Tetragonal LuFeIn3 from first principles

The starting structure is that of ErRuGa3 (Pm-3m), with Ru replaced by Fe, Ga replaced by In, and Er replaced by Lu.

VASP relaxed the atoms and the lattice in PBE, with PBE PAW potentials (Fe_pv, In_d, Lu_3), a 520 eV cutoff, Gaussian smearing of 0.1 eV and 4×4×4 k-points along the computed cell's own vectors. The spins are collinear and spin–orbit coupling is left out, so no moment has an orbital part. An atom's moment is the part within a sphere round it, so the atoms' moments needn't add up to the cell's. In a test, such moments on V to Ni lay typically 0.2 to 0.4 μB from measured ordered moments. In a test, a search of spin orders like the one below ended with antiparallel spins for three in four known antiferromagnets, and with parallel ones for seven in eight ferromagnets.

Computing times, on virtual CPUs of a shared server
Method | k-points | Work | Runs | Total CPU time
PBE (VASP) | 4×4×4 | 1 cell of 15 atoms, relaxed | 6 | 2.6 h
A total includes any relaxation, mostly from another method's geometry, and further runs for band edges, spin states, other properties or references, whose cells and meshes can differ.

The relaxed crystal lies within 0.1 Å of the higher symmetry Pm-3m. In a test of crystals so near a higher symmetry, about one in twenty had stopped over 1 meV per atom short of its minimum. The PBE formation energy is against the pure elements, each relaxed by the same method, and has no fitted corrections. In a test on known compounds, such values lay typically 0.05 eV per atom from measured enthalpies, and over 0.18 in one case of ten. It doesn't show whether the crystal is stable against other compounds.

Property | Method and value
Net spin moment of the 15-atom cell | PBE gives 1.89 μB
Formation energy | PBE gives −0.107 eV/atom
Volume | PBE gives 21.21 Å³ per atom

In PBE the state given has antiparallel spins that don't cancel, and no gap or one of under 0.1 eV. Its spins started with sizes of 3 μB on Fe. The crystal was first relaxed from a start with parallel spins, and one other pattern of signs was then tried at that geometry. That lay 124 meV per atom of Fe below the first state, so it was relaxed in its turn and is the one given. The first had parallel spins, with a net moment of 5.66 μB for this cell. An order that wasn't tried may lie lower. The relaxation kept the symmetry of the atoms and their starting spins. Any distortions of under 0.02 Å were then averaged out. The crystal started in the space group Pm-3m and ended in P4/mmm. That change may belong to this one state at 0 K, and need not be seen in a sample.

The crystal is tetragonal, P4/mmm (No. 123), with a = 6.851 Å, c = 6.778 Å. These and the sites are of the conventional cell, and the computed one has 15 atoms.

Element | Site | Position | Spin moment in PBE (μB)
Fe | 2f | 0, 1/2, 0 | 2.19
Fe | 1b | 0, 0, 1/2 | −2.29
In | 1d | 1/2, 1/2, 1/2 | 0.02
In | 8r | 0.2201, 0.2201, 0.2199 | −0.01
Lu | 2e | 0, 1/2, 1/2 | −0.04
Lu | 1c | 1/2, 1/2, 0 | 0.00